Relaxed structures: MgO

Films of MgO with (001) faces were cut to different thicknesses. Each has the bulk's composition, and bare surfaces. The in-plane lattice was held at the bulk's, and all atoms relaxed.

The (001) surface of MgO (Fm-3m), 4.2 Å film, relaxed in PBE (VASP):
4
Lattice="3.003 0 0 0 3.003 0 0 0 15.1235" pbc="T T F"
Mg 2.252 0.751 6.529
O 0.751 2.252 6.468
Mg 0.751 2.252 8.594
O 2.252 0.751 8.656

The (001) surface of MgO (Fm-3m), 4.2 Å film, relaxed in PBE+D3(BJ) (CP2K):
4
Lattice="3.0046 0 0 0 3.0046 0 0 0 15.1235" pbc="T T F"
Mg 2.253 0.751 6.501
O 0.751 2.253 6.467
Mg 0.751 2.253 8.622
O 2.253 0.751 8.656

The (001) surface of MgO (Fm-3m), 8.5 Å film, relaxed in PBE (VASP):
8
Lattice="3.003 0 0 0 3.003 0 0 0 19.3704" pbc="T T F"
Mg 2.252 0.751 6.522
O 0.751 2.252 6.471
O 2.252 0.751 8.627
Mg 0.751 2.252 8.617
O 0.751 2.252 10.743
Mg 2.252 0.751 10.753
Mg 0.751 2.252 12.849
O 2.252 0.751 12.9

The (001) surface of MgO (Fm-3m), 8.5 Å film, relaxed in PBE+D3(BJ) (CP2K):
8
Lattice="3.0046 0 0 0 3.0046 0 0 0 19.3704" pbc="T T F"
Mg 2.253 0.751 6.471
O 0.751 2.253 6.451
O 2.253 0.751 8.62
Mg 0.751 2.253 8.623
Mg 2.253 0.751 10.748
O 0.751 2.253 10.751
O 2.253 0.751 12.919
Mg 0.751 2.253 12.899

The (001) surface of MgO (Fm-3m), 12.7 Å film, relaxed in PBE (VASP):
12
Lattice="3.003 0 0 0 3.003 0 0 0 23.6173" pbc="T T F"
Mg 2.252 0.751 6.52
O 0.751 2.252 6.47
O 2.252 0.751 8.625
Mg 0.751 2.252 8.617
Mg 2.252 0.751 10.747
O 0.751 2.252 10.745
O 2.252 0.751 12.872
Mg 0.751 2.252 12.87
Mg 2.252 0.751 15.001
O 0.751 2.252 14.992
O 2.252 0.751 17.148
Mg 0.751 2.252 17.097

The (001) surface of MgO (Fm-3m), 12.7 Å film, relaxed in PBE+D3(BJ) (CP2K):
12
Lattice="3.0046 0 0 0 3.0046 0 0 0 23.6173" pbc="T T F"
O 0.751 2.253 6.432
Mg 2.253 0.751 6.461
O 2.253 0.751 8.592
Mg 0.751 2.253 8.582
Mg 2.253 0.751 10.732
O 0.751 2.253 10.733
O 2.253 0.751 12.885
Mg 0.751 2.253 12.885
Mg 2.253 0.751 15.036
O 0.751 2.253 15.025
O 2.253 0.751 17.186
Mg 0.751 2.253 17.156

The (001) surface of MgO (Fm-3m), 17.0 Å film, relaxed in PBE (VASP):
16
Lattice="3.003 0 0 0 3.003 0 0 0 27.8642" pbc="T T F"
Mg 2.252 0.751 6.518
O 0.751 2.252 6.468
O 2.252 0.751 8.623
Mg 0.751 2.252 8.615
Mg 2.252 0.751 10.745
O 0.751 2.252 10.744
O 2.252 0.751 12.87
Mg 0.751 2.252 12.869
Mg 2.252 0.751 14.995
O 0.751 2.252 14.994
O 2.252 0.751 17.12
Mg 0.751 2.252 17.119
Mg 2.252 0.751 19.249
O 0.751 2.252 19.241
Mg 0.751 2.252 21.346
O 2.252 0.751 21.397
